Computed properties of Ga4AlPN4 (Imm2)

Ga4AlPN4 was derived from Ga4AlP5 (Imm2; itself made from GaP by substitution) by replacing 80% of the P by N in an ordered pattern.

How was it computed?
The geometry is from PBE (Quantum ESPRESSO, 50 Ry cutoff) under symmetry constraints. Values from the machine-learned potential SevenNet-0 and PBEsol (VASP) follow a separate relaxation.

Computing times, on virtual CPUs of a shared server
Method | k-points | One run
PBE (Quantum ESPRESSO) | 6×6×6 | 85 s on 6 CPUs
PBEsol (VASP) | 6×6×6 | not given
r2SCAN (VASP) | 6×6×6 | not given
SevenNet-0 | n/a | under 1 s on 1 CPU
One run is the wall time to compute the 10-atom cell from scratch, at fixed geometry with those k-points, plus any analysis of its bands, orbitals and charges, which differs between methods.

The formation energy's elemental references include orthorhombic P.

Where are the atoms?
data_Ga4AlPN4
_symmetry_space_group_name_H-M 'Imm2'
_symmetry_Int_Tables_number 44
_cell_length_a 3.338
_cell_length_b 16.741
_cell_length_c 4.693
_cell_angle_alpha 90
_cell_angle_beta 90
_cell_angle_gamma 90
loop_
_atom_site_label
_atom_site_fract_x
_atom_site_fract_y
_atom_site_fract_z
Al1 0 0.5 0.0819
N1 0 0.2061 0.2435
N2 0 0.394 0.2465
P1 0 0 0.2549
Ga1 0 0.3006 0.9838
Ga2 0 0.1141 0.9828

Al has 2 N at 1.93 and 2 P at 2.27 Å.

What is known of its stability?
At 0 K, SevenNet-0 finds no imaginary vibration in a supercell of 80 atoms. Its PBE energy of mixing from Ga4AlP5 and Ga4AlN5 in the Imm2 structure is +167 meV/atom.

What does the calculation predict?
Method | Formation energy (eV/atom) | Volume per atom (Å³) | Bulk modulus (GPa)
PBE | −0.435 | 13.11 | n/a
SevenNet-0 | −0.379 | 13.27 | 115
PBEsol | −0.553 | 12.69 | n/a

It has no band gap in PBE.